Relaxed structures: NaCd

A uniaxial stress strained NaCd along [100]. Positive strain is tensile. Indices refer to the conventional cell of the ordered crystal (Pmmn). On the hexagonal axes of the simpler crystal in which Na and Cd aren't told apart, [100] is of the type <11-20>. The atoms and the rest of the lattice relaxed, so that the only stress is the imposed one.

NaCd (Pmmn), -2.4% uniaxial strain along [100], relaxed in PBEsol (VASP):
{"group": "Pmmn", "origin": 2, "cell": {"a": 3.063, "b": 5.182, "c": 5.99}, "sites": [["Cd", "2a", 0.25, 0.25, 0.595], ["Na", "2b", 0.25, 0.75, 0.8865]]}

NaCd (Pmmn), -1.2% uniaxial strain along [100], relaxed in PBEsol (VASP):
{"group": "Pmmn", "origin": 2, "cell": {"a": 3.1, "b": 5.167, "c": 5.968}, "sites": [["Cd", "2a", 0.25, 0.25, 0.5923], ["Na", "2b", 0.25, 0.75, 0.8887]]}

NaCd (Pmmn), +1.2% uniaxial strain along [100], relaxed in PBEsol (VASP):
{"group": "Pmmn", "origin": 2, "cell": {"a": 3.176, "b": 5.154, "c": 5.936}, "sites": [["Cd", "2a", 0.25, 0.25, 0.5892], ["Na", "2b", 0.25, 0.75, 0.8923]]}

NaCd (Pmmn), +2.4% uniaxial strain along [100], relaxed in PBEsol (VASP):
{"group": "Pmmn", "origin": 2, "cell": {"a": 3.213, "b": 5.15, "c": 5.906}, "sites": [["Cd", "2a", 0.25, 0.25, 0.5876], ["Na", "2b", 0.25, 0.75, 0.8944]]}

NaCd (Pmmn), +2.4% uniaxial strain along [100], other dimensions held, relaxed in PBEsol (VASP):
{"group": "Pmmn", "origin": 2, "cell": {"a": 3.213, "b": 5.158, "c": 5.954}, "sites": [["Cd", "2a", 0.25, 0.25, 0.588], ["Na", "2b", 0.25, 0.75, 0.8926]]}
